Computed properties of Ga2AlAsNP (C2221)

Ga2AlAsNP was derived from Ga2AlAs2Sb (I-4m2; itself made from GaAs by substitution) by replacing Sb by P, then replacing 50% of the As by N in an ordered pattern.

Method
The geometry is from PBE (VASP, 520 eV cutoff) under symmetry constraints. Single-point runs followed with the hybrid PBE0@PBE (GPAW). Values from the machine-learned potential PET-OMAD-S follow a separate relaxation.

Computing times, on virtual CPUs of a shared server
Method | k-points | One run
PBE (VASP) | 5×5×5 | not given
SCAN (GPAW) | 5×5×5 | 7.8 min on 6 CPUs
PBE0@PBE (GPAW) | 3×3×3 | 2.2 min on 4 CPUs
PET-OMAD-S | n/a | 1.3 s on 1 CPU
One run is the wall time to compute the 12-atom cell from scratch, at fixed geometry with those k-points, plus any analysis of its bands, orbitals and charges, which differs between methods.

The formation energy's elemental references include orthorhombic P. In PBE, the valence edge lies off the points of symmetry and was only roughly located, which at times puts the hole mass 10% or more off.

Structure
The crystal is orthorhombic (C2221). Its primitive cell in extended XYZ format, in Å:
12
Lattice="-3.7399 -3.7399 0 3.6975 -3.6975 0 -1.8699 -1.8699 7.6694" pbc="T T T"
Al -3.491 -3.491 0
Al -0.27 -3.967 0
Ga -1.978 -5.288 2.419
Ga -1.783 -2.171 2.419
Ga -0.343 -7.351 5.25
Ga 0.28 -3.805 5.25
N -1.902 -7.448 6.576
N -1.881 -3.729 1.093
As -1.881 -3.729 6.433
As 1.838 -3.708 1.237
P -0.032 -5.578 3.743
P -3.75 -5.599 3.926

Stability
At 0 K, PET-OMAD-S finds no imaginary vibration in a supercell of 48 atoms. Its PBE energy of mixing from Ga2AlAs2P and Ga2AlN2P in the I-4m2 structure is +47 meV/atom.

Properties
Property | Method and value
Band gap (eV) | PBE gives 0.70, PBE0@PBE gives 2.07
Formation energy (eV/atom) | PBE gives −0.432, PET-OMAD-S gives −0.463
Volume per atom (Å³) | PBE gives 17.68, PET-OMAD-S gives 17.07
Bulk modulus (GPa) | PET-OMAD-S gives 98
Harmonic-mean electron mass (m_e) | PBE gives 0.097
Harmonic-mean hole mass (m_e) | PBE gives 0.66

In PBE the gap is indirect.